Relaxed structures: Ti2Sn

A uniaxial stress strained Ti2Sn along [11-20]. Positive strain is tensile. The atoms and the rest of the lattice relaxed, so that the only stress is the imposed one.

Ti2Sn (P63/mmc), relaxed in r2SCAN+rVV10:
{"group": "P6_3/mmc", "cell": {"a": 4.715, "c": 5.602}, "sites": [["Sn", "2d", "1/3", "2/3", 0.75], ["Ti", "2a", 0, 0, 0], ["Ti", "2c", "1/3", "2/3", 0.25]]}

Ti2Sn (P63/mmc), relaxed in HISS:
{"group": "P6_3/mmc", "cell": {"a": 4.687, "c": 5.591}, "sites": [["Sn", "2d", "1/3", "2/3", 0.75], ["Ti", "2a", 0, 0, 0], ["Ti", "2c", "1/3", "2/3", 0.25]]}

Ti2Sn (P63/mmc), -3% uniaxial strain along [11-20], relaxed in r2SCAN:
{"group": "Cmcm", "cell": {"a": 4.588, "b": 8.317, "c": 5.642}, "sites": [["Sn", "4c", 0, 0.3338, 0.75], ["Ti", "4a", 0, 0, 0], ["Ti", "4c", 0, 0.3381, 0.25]]}

Ti2Sn (P63/mmc), -3% uniaxial strain along [11-20], relaxed in PBEsol:
{"group": "Cmcm", "cell": {"a": 4.552, "b": 8.261, "c": 5.588}, "sites": [["Sn", "4c", 0, 0.3333, 0.75], ["Ti", "4a", 0, 0, 0], ["Ti", "4c", 0, 0.3391, 0.25]]}

Ti2Sn (P63/mmc), -3% uniaxial strain along [11-20], relaxed in r2SCAN+rVV10:
{"group": "Cmcm", "cell": {"a": 4.574, "b": 8.289, "c": 5.622}, "sites": [["Sn", "4c", 0, 0.3339, 0.75], ["Ti", "4a", 0, 0, 0], ["Ti", "4c", 0, 0.3379, 0.25]]}

Ti2Sn (P63/mmc), -3% uniaxial strain along [11-20], relaxed in HSE06:
{"group": "Cmcm", "cell": {"a": 4.569, "b": 8.274, "c": 5.619}, "sites": [["Sn", "4c", 0, 0.3341, 0.75], ["Ti", "4a", 0, 0, 0], ["Ti", "4c", 0, 0.3374, 0.25]]}

Ti2Sn (P63/mmc), -3% uniaxial strain along [11-20], relaxed in HISS:
{"group": "Cmcm", "cell": {"a": 4.547, "b": 8.241, "c": 5.613}, "sites": [["Sn", "4c", 0, 0.3344, 0.75], ["Ti", "4a", 0, 0, 0], ["Ti", "4c", 0, 0.337, 0.25]]}

Ti2Sn (P63/mmc), -1.5% uniaxial strain along [11-20], relaxed in r2SCAN:
{"group": "Cmcm", "cell": {"a": 4.659, "b": 8.25, "c": 5.63}, "sites": [["Sn", "4c", 0, 0.3336, 0.75], ["Ti", "4a", 0, 0, 0], ["Ti", "4c", 0, 0.3356, 0.25]]}

Ti2Sn (P63/mmc), -1.5% uniaxial strain along [11-20], relaxed in PBEsol:
{"group": "Cmcm", "cell": {"a": 4.622, "b": 8.189, "c": 5.577}, "sites": [["Sn", "4c", 0, 0.3334, 0.75], ["Ti", "4a", 0, 0, 0], ["Ti", "4c", 0, 0.3361, 0.25]]}

Ti2Sn (P63/mmc), -1.5% uniaxial strain along [11-20], relaxed in r2SCAN+rVV10:
{"group": "Cmcm", "cell": {"a": 4.644, "b": 8.224, "c": 5.611}, "sites": [["Sn", "4c", 0, 0.3336, 0.75], ["Ti", "4a", 0, 0, 0], ["Ti", "4c", 0, 0.3355, 0.25]]}

Ti2Sn (P63/mmc), -1.5% uniaxial strain along [11-20], relaxed in HSE06:
{"group": "Cmcm", "cell": {"a": 4.64, "b": 8.212, "c": 5.606}, "sites": [["Sn", "4c", 0, 0.3337, 0.75], ["Ti", "4a", 0, 0, 0], ["Ti", "4c", 0, 0.3353, 0.25]]}

Ti2Sn (P63/mmc), -1.5% uniaxial strain along [11-20], relaxed in HISS:
{"group": "Cmcm", "cell": {"a": 4.617, "b": 8.175, "c": 5.6}, "sites": [["Sn", "4c", 0, 0.3339, 0.75], ["Ti", "4a", 0, 0, 0], ["Ti", "4c", 0, 0.3351, 0.25]]}

Ti2Sn (P63/mmc), +1.5% uniaxial strain along [11-20], relaxed in r2SCAN:
{"group": "Cmcm", "cell": {"a": 4.801, "b": 8.141, "c": 5.614}, "sites": [["Sn", "4c", 0, 0.3331, 0.25], ["Ti", "4a", 0, 0, 0], ["Ti", "4c", 0, 0.3312, 0.75]]}

Ti2Sn (P63/mmc), +1.5% uniaxial strain along [11-20], relaxed in PBEsol:
{"group": "Cmcm", "cell": {"a": 4.763, "b": 8.072, "c": 5.562}, "sites": [["Sn", "4c", 0, 0.3333, 0.25], ["Ti", "4a", 0, 0, 0], ["Ti", "4c", 0, 0.3307, 0.75]]}

Ti2Sn (P63/mmc), +1.5% uniaxial strain along [11-20], relaxed in r2SCAN+rVV10:
{"group": "Cmcm", "cell": {"a": 4.786, "b": 8.117, "c": 5.595}, "sites": [["Sn", "4c", 0, 0.3331, 0.25], ["Ti", "4a", 0, 0, 0], ["Ti", "4c", 0, 0.3313, 0.75]]}

Ti2Sn (P63/mmc), +1.5% uniaxial strain along [11-20], relaxed in HSE06:
{"group": "Cmcm", "cell": {"a": 4.781, "b": 8.111, "c": 5.589}, "sites": [["Sn", "4c", 0, 0.333, 0.25], ["Ti", "4a", 0, 0, 0], ["Ti", "4c", 0, 0.3315, 0.75]]}

Ti2Sn (P63/mmc), +1.5% uniaxial strain along [11-20], relaxed in HISS:
{"group": "Cmcm", "cell": {"a": 4.758, "b": 8.071, "c": 5.584}, "sites": [["Sn", "4c", 0, 0.3328, 0.25], ["Ti", "4a", 0, 0, 0], ["Ti", "4c", 0, 0.3317, 0.75]]}

Ti2Sn (P63/mmc), +3% uniaxial strain along [11-20], relaxed in r2SCAN:
{"group": "Cmcm", "cell": {"a": 4.872, "b": 8.095, "c": 5.609}, "sites": [["Sn", "4c", 0, 0.3328, 0.25], ["Ti", "4a", 0, 0, 0], ["Ti", "4c", 0, 0.3292, 0.75]]}

Ti2Sn (P63/mmc), +3% uniaxial strain along [11-20], relaxed in PBEsol:
{"group": "Cmcm", "cell": {"a": 4.833, "b": 8.024, "c": 5.556}, "sites": [["Sn", "4c", 0, 0.3332, 0.25], ["Ti", "4a", 0, 0, 0], ["Ti", "4c", 0, 0.3283, 0.75]]}

Ti2Sn (P63/mmc), +3% uniaxial strain along [11-20], relaxed in r2SCAN+rVV10:
{"group": "Cmcm", "cell": {"a": 4.857, "b": 8.073, "c": 5.589}, "sites": [["Sn", "4c", 0, 0.3328, 0.25], ["Ti", "4a", 0, 0, 0], ["Ti", "4c", 0, 0.3293, 0.75]]}

Ti2Sn (P63/mmc), +3% uniaxial strain along [11-20], relaxed in HSE06:
{"group": "Cmcm", "cell": {"a": 4.852, "b": 8.069, "c": 5.584}, "sites": [["Sn", "4c", 0, 0.3327, 0.25], ["Ti", "4a", 0, 0, 0], ["Ti", "4c", 0, 0.3297, 0.75]]}

Ti2Sn (P63/mmc), +3% uniaxial strain along [11-20], relaxed in HISS:
{"group": "Cmcm", "cell": {"a": 4.828, "b": 8.028, "c": 5.579}, "sites": [["Sn", "4c", 0, 0.3324, 0.25], ["Ti", "4a", 0, 0, 0], ["Ti", "4c", 0, 0.3301, 0.75]]}

Ti2Sn (P63/mmc), +3% uniaxial strain along [11-20], other dimensions held, relaxed in r2SCAN:
{"group": "Cmcm", "cell": {"a": 4.872, "b": 8.192, "c": 5.621}, "sites": [["Sn", "4c", 0, 0.3329, 0.25], ["Ti", "4a", 0, 0, 0], ["Ti", "4c", 0, 0.3305, 0.75]]}

Ti2Sn (P63/mmc), +3% uniaxial strain along [11-20], other dimensions held, relaxed in PBEsol:
{"group": "Cmcm", "cell": {"a": 4.833, "b": 8.127, "c": 5.568}, "sites": [["Sn", "4c", 0, 0.3332, 0.25], ["Ti", "4a", 0, 0, 0], ["Ti", "4c", 0, 0.3299, 0.75]]}

Ti2Sn (P63/mmc), +3% uniaxial strain along [11-20], other dimensions held, relaxed in r2SCAN+rVV10:
{"group": "Cmcm", "cell": {"a": 4.857, "b": 8.167, "c": 5.602}, "sites": [["Sn", "4c", 0, 0.3329, 0.25], ["Ti", "4a", 0, 0, 0], ["Ti", "4c", 0, 0.3305, 0.75]]}

Ti2Sn (P63/mmc), +3% uniaxial strain along [11-20], other dimensions held, relaxed in HSE06:
{"group": "Cmcm", "cell": {"a": 4.852, "b": 8.158, "c": 5.596}, "sites": [["Sn", "4c", 0, 0.3328, 0.25], ["Ti", "4a", 0, 0, 0], ["Ti", "4c", 0, 0.3307, 0.75]]}

Ti2Sn (P63/mmc), +3% uniaxial strain along [11-20], other dimensions held, relaxed in HISS:
{"group": "Cmcm", "cell": {"a": 4.828, "b": 8.119, "c": 5.591}, "sites": [["Sn", "4c", 0, 0.3326, 0.25], ["Ti", "4a", 0, 0, 0], ["Ti", "4c", 0, 0.331, 0.75]]}
